Relaxed structures: MgCdS2

Films of MgCdS2 with (11-20) faces were cut to different thicknesses. Each has the bulk's composition, and bare surfaces. Indices refer to the conventional cell of the ordered crystal (R3m). On the cubic axes of the simpler crystal in which Mg and Cd aren't told apart, (11-20) is of the type {110}. The in-plane lattice was held at the bulk's, and all atoms relaxed.

The (11-20) surface of MgCdS2 (R3m), 4.1 Å film, relaxed in r2SCAN (VASP):
8
Lattice="7.0596 0.0076 0 -2.3651 6.6592 0 0 0 15.0325" pbc="T T F"
S 0.911 4.313 6.28
S 5.773 0.948 6.422
Mg -0.972 3.165 7.159
Cd 1.32 6.571 7.211
Cd 2.503 3.242 7.822
Mg -2.154 6.494 7.874
S 4.591 4.277 8.611
S 2.094 0.983 8.752

The (11-20) surface of MgCdS2 (R3m), 4.1 Å film, relaxed in PBEsol (VASP):
8
Lattice="7.0122 0 0 -2.3564 6.6346 0 0 0 15.0325" pbc="T T F"
S 0.888 4.325 6.293
S 5.733 0.915 6.381
Mg -0.952 3.115 7.206
Cd 1.301 6.573 7.224
Cd 2.479 3.256 7.808
Mg -2.13 6.432 7.827
S 2.066 1.008 8.739
S 4.555 4.232 8.651

The (11-20) surface of MgCdS2 (R3m), 6.1 Å film, relaxed in r2SCAN (VASP):
12
Lattice="7.0596 0.0076 0 -2.3651 6.6592 0 0 0 17.065" pbc="T T F"
S 1.082 4.14 6.323
S 5.915 0.906 6.459
Mg -1.054 3.236 6.821
Cd 1.359 6.528 6.814
Mg 6.939 0.097 8.533
S 2.187 0.895 8.533
Cd 2.167 3.448 8.533
S 4.63 4.275 8.533
Mg -1.054 3.236 10.244
Cd 1.359 6.528 10.251
S 5.915 0.906 10.606
S 1.082 4.14 10.742

The (11-20) surface of MgCdS2 (R3m), 6.1 Å film, relaxed in PBEsol (VASP):
12
Lattice="7.0122 0 0 -2.3564 6.6346 0 0 0 17.065" pbc="T T F"
S 1.086 4.125 6.326
S 5.88 0.886 6.438
Mg -1.055 3.224 6.835
Cd 1.351 6.496 6.844
Mg 6.878 0.097 8.533
S 2.178 0.9 8.533
Cd 2.127 3.437 8.533
S 4.568 4.254 8.533
Mg -1.055 3.224 10.23
Cd 1.351 6.496 10.221
S 5.88 0.886 10.627
S 1.086 4.125 10.739

The (11-20) surface of MgCdS2 (R3m), 8.1 Å film, relaxed in r2SCAN (VASP):
16
Lattice="7.0596 0.0076 0 -2.3651 6.6592 0 0 0 19.0975" pbc="T T F"
S 1.082 4.159 6.242
S 5.902 0.894 6.461
Mg -0.983 3.203 6.922
Cd 1.368 6.501 6.938
Cd 2.269 3.402 8.325
Mg 6.97 0.056 8.451
S 2.207 0.874 8.626
S 4.674 4.252 8.58
S 5.857 0.922 10.518
S 1.025 4.204 10.472
Mg 5.787 3.386 10.647
Cd 3.452 0.073 10.772
Cd 2.551 3.171 12.159
Mg -2.165 6.533 12.176
S 4.719 4.224 12.637
S 2.265 0.829 12.855

The (11-20) surface of MgCdS2 (R3m), 8.1 Å film, relaxed in PBEsol (VASP):
16
Lattice="7.0122 0 0 -2.3564 6.6346 0 0 0 19.0975" pbc="T T F"
S 1.087 4.145 6.259
S 5.861 0.875 6.428
Mg -0.974 3.183 6.961
Cd 1.361 6.47 6.97
Cd 2.241 3.39 8.339
Mg 6.913 0.05 8.432
S 2.196 0.878 8.628
S 4.623 4.23 8.604
S 5.802 0.912 10.493
S 1.018 4.195 10.469
Mg 5.735 3.368 10.666
Cd 3.419 0.072 10.759
Cd 2.539 3.153 12.127
Mg -2.152 6.5 12.136
S 4.682 4.193 12.669
S 2.265 0.828 12.838
